Relaxed structures: CsY2TlSe4

In CsY2TlSe4, every Se atom was replaced by S or Te. Each began in the structure of CsY2TlSe4, and the atoms and the lattice relaxed within its symmetry.

CsY2TlSe4 (P-6m2), relaxed in HSE06 (VASP):
{"group": "P-6m2", "cell": {"a": 4.201, "c": 16.093}, "sites": [["Cs", "1a", 0, 0, 0], ["Se", "2g", 0, 0, 0.3568], ["Se", "2h", "1/3", "2/3", 0.163], ["Tl", "1d", "1/3", "2/3", 0.5], ["Y", "2i", "2/3", "1/3", 0.26]]}

CsY2TlSe4 (P-6m2), relaxed in PBEsol (ABINIT):
{"group": "P-6m2", "cell": {"a": 4.143, "c": 15.852}, "sites": [["Cs", "1a", 0, 0, 0], ["Se", "2g", 0, 0, 0.3599], ["Se", "2h", "1/3", "2/3", 0.1623], ["Tl", "1d", "1/3", "2/3", 0.5], ["Y", "2i", "2/3", "1/3", 0.2611]]}

CsY2TlSe4 (P-6m2), relaxed in SG4 (VASP):
{"group": "P-6m2", "cell": {"a": 4.133, "c": 15.874}, "sites": [["Cs", "1a", 0, 0, 0], ["Se", "2g", 0, 0, 0.36], ["Se", "2h", "1/3", "2/3", 0.1622], ["Tl", "1d", "1/3", "2/3", 0.5], ["Y", "2i", "2/3", "1/3", 0.2611]]}

CsY2TlSe4 (P-6m2), relaxed in WC (SIESTA):
{"group": "P-6m2", "cell": {"a": 4.15, "c": 15.783}, "sites": [["Cs", "1a", 0, 0, 0], ["Se", "2g", 0, 0, 0.3589], ["Se", "2h", "1/3", "2/3", 0.1612], ["Tl", "1d", "1/3", "2/3", 0.5], ["Y", "2i", "2/3", "1/3", 0.2602]]}

CsY2TlS4 (P-6m2), relaxed in PBEsol (ABINIT):
{"group": "P-6m2", "cell": {"a": 3.998, "c": 15.295}, "sites": [["Cs", "1a", 0, 0, 0], ["S", "2g", 0, 0, 0.3565], ["S", "2h", "1/3", "2/3", 0.1641], ["Tl", "1d", "1/3", "2/3", 0.5], ["Y", "2i", "2/3", "1/3", 0.2605]]}

CsY2TlS4 (P-6m2), relaxed in r2SCAN (VASP):
{"group": "P-6m2", "cell": {"a": 4.05, "c": 15.555}, "sites": [["Cs", "1a", 0, 0, 0], ["S", "2g", 0, 0, 0.3548], ["S", "2h", "1/3", "2/3", 0.1649], ["Tl", "1d", "1/3", "2/3", 0.5], ["Y", "2i", "2/3", "1/3", 0.2601]]}

CsY2TlS4 (P-6m2), relaxed in SG4 (VASP):
{"group": "P-6m2", "cell": {"a": 3.988, "c": 15.303}, "sites": [["Cs", "1a", 0, 0, 0], ["S", "2g", 0, 0, 0.3564], ["S", "2h", "1/3", "2/3", 0.1639], ["Tl", "1d", "1/3", "2/3", 0.5], ["Y", "2i", "2/3", "1/3", 0.2603]]}

CsY2TlS4 (P-6m2), relaxed in WC (SIESTA):
{"group": "P-6m2", "cell": {"a": 3.998, "c": 15.235}, "sites": [["Cs", "1a", 0, 0, 0], ["S", "2g", 0, 0, 0.3561], ["S", "2h", "1/3", "2/3", 0.1628], ["Tl", "1d", "1/3", "2/3", 0.5], ["Y", "2i", "2/3", "1/3", 0.2598]]}

CsY2TlTe4 (P-6m2), relaxed in PBEsol (ABINIT):
{"group": "P-6m2", "cell": {"a": 4.403, "c": 16.846}, "sites": [["Cs", "1a", 0, 0, 0], ["Te", "2g", 0, 0, 0.3652], ["Te", "2h", "1/3", "2/3", 0.1609], ["Tl", "1d", "1/3", "2/3", 0.5], ["Y", "2i", "2/3", "1/3", 0.2627]]}

CsY2TlTe4 (P-6m2), relaxed in r2SCAN (VASP):
{"group": "P-6m2", "cell": {"a": 4.487, "c": 17.142}, "sites": [["Cs", "1a", 0, 0, 0], ["Te", "2g", 0, 0, 0.3625], ["Te", "2h", "1/3", "2/3", 0.1619], ["Tl", "1d", "1/3", "2/3", 0.5], ["Y", "2i", "2/3", "1/3", 0.262]]}

CsY2TlTe4 (P-6m2), relaxed in SG4 (VASP):
{"group": "P-6m2", "cell": {"a": 4.385, "c": 16.876}, "sites": [["Cs", "1a", 0, 0, 0], ["Te", "2g", 0, 0, 0.3657], ["Te", "2h", "1/3", "2/3", 0.1608], ["Tl", "1d", "1/3", "2/3", 0.5], ["Y", "2i", "2/3", "1/3", 0.2629]]}

CsY2TlTe4 (P-6m2), relaxed in WC (SIESTA):
{"group": "P-6m2", "cell": {"a": 4.398, "c": 16.78}, "sites": [["Cs", "1a", 0, 0, 0], ["Te", "2g", 0, 0, 0.3643], ["Te", "2h", "1/3", "2/3", 0.1595], ["Tl", "1d", "1/3", "2/3", 0.5], ["Y", "2i", "2/3", "1/3", 0.2617]]}

CsY2TlS4 (P-6m2), held on the lattice of CsY2TlSe4, relaxed in HSE06 (VASP):
{"group": "P-6m2", "cell": {"a": 4.201, "c": 16.091}, "sites": [["Cs", "1a", 0, 0, 0], ["S", "2g", 0, 0, 0.3489], ["S", "2h", "1/3", "2/3", 0.1687], ["Tl", "1d", "1/3", "2/3", 0.5], ["Y", "2i", "2/3", "1/3", 0.2592]]}

CsY2TlS4 (P-6m2), held on the lattice of CsY2TlSe4, relaxed in PBEsol (ABINIT):
{"group": "P-6m2", "cell": {"a": 4.143, "c": 15.851}, "sites": [["Cs", "1a", 0, 0, 0], ["S", "2g", 0, 0, 0.3518], ["S", "2h", "1/3", "2/3", 0.1686], ["Tl", "1d", "1/3", "2/3", 0.5], ["Y", "2i", "2/3", "1/3", 0.2606]]}

CsY2TlS4 (P-6m2), held on the lattice of CsY2TlSe4, relaxed in r2SCAN (VASP):
{"group": "P-6m2", "cell": {"a": 4.203, "c": 16.117}, "sites": [["Cs", "1a", 0, 0, 0], ["S", "2g", 0, 0, 0.3503], ["S", "2h", "1/3", "2/3", 0.1692], ["Tl", "1d", "1/3", "2/3", 0.5], ["Y", "2i", "2/3", "1/3", 0.2601]]}

CsY2TlS4 (P-6m2), held on the lattice of CsY2TlSe4, relaxed in SG4 (VASP):
{"group": "P-6m2", "cell": {"a": 4.133, "c": 15.875}, "sites": [["Cs", "1a", 0, 0, 0], ["S", "2g", 0, 0, 0.3518], ["S", "2h", "1/3", "2/3", 0.1685], ["Tl", "1d", "1/3", "2/3", 0.5], ["Y", "2i", "2/3", "1/3", 0.2605]]}

CsY2TlS4 (P-6m2), held on the lattice of CsY2TlSe4, relaxed in WC (SIESTA):
{"group": "P-6m2", "cell": {"a": 4.149, "c": 15.783}, "sites": [["Cs", "1a", 0, 0, 0], ["S", "2g", 0, 0, 0.3518], ["S", "2h", "1/3", "2/3", 0.1672], ["Tl", "1d", "1/3", "2/3", 0.5], ["Y", "2i", "2/3", "1/3", 0.26]]}
